Relaxed structures: Hg2Al3InSe8

One point defect at a time was put into Hg2Al3InSe8: Se vacancy (site 1 of 4); Al vacancy (site 2 of 2). The perfect cell has 28 atoms. Its lattice was held, and the atoms relaxed.

A neutral Se vacancy (site 1 of 4) in Hg2Al3InSe8 (C2), 28-atom cell, relaxed in PBEsol (VASP):
27
Lattice="5.7336 -5.7336 0 -8.6033 -2.8697 5.5225 -8.6033 -2.8697 -5.5225" pbc="T T T"
Se -4.475 -6.955 -4.128
Se -7.248 -4.45 -4.003
Al -5.933 -8.449 -2.906
In -5.75 -2.743 -2.722
Se -9.996 -4.048 -1.699
Se -7.453 -7.126 -1.578
Se -4.146 -4.505 -1.586
Se -1.238 -7.031 -0.936
Al -2.466 -3.383 -0.402
Al -2.942 -8.514 -0.059
Hg -11.471 -5.613 -0.079
Al -8.63 -8.57 -0.04
Hg 5.63 -5.756 -0.04
Hg -5.834 -5.79 0.068
Hg 0.865 -6.501 0.923
Se -10.024 -7.268 1.44
Se -7.133 -9.679 1.476
Se -4.404 -7.443 1.527
Se -7.345 -4.138 1.459
Se -1.351 -4.039 1.493
Al -8.601 -5.765 2.716
In -2.922 -5.67 2.724
Se -10.277 -4.4 3.879
Se -1.237 -7.183 4.022
Se -4.606 -4.156 4
Se -7.203 -7.089 4.1
Al -5.881 -5.639 5.422
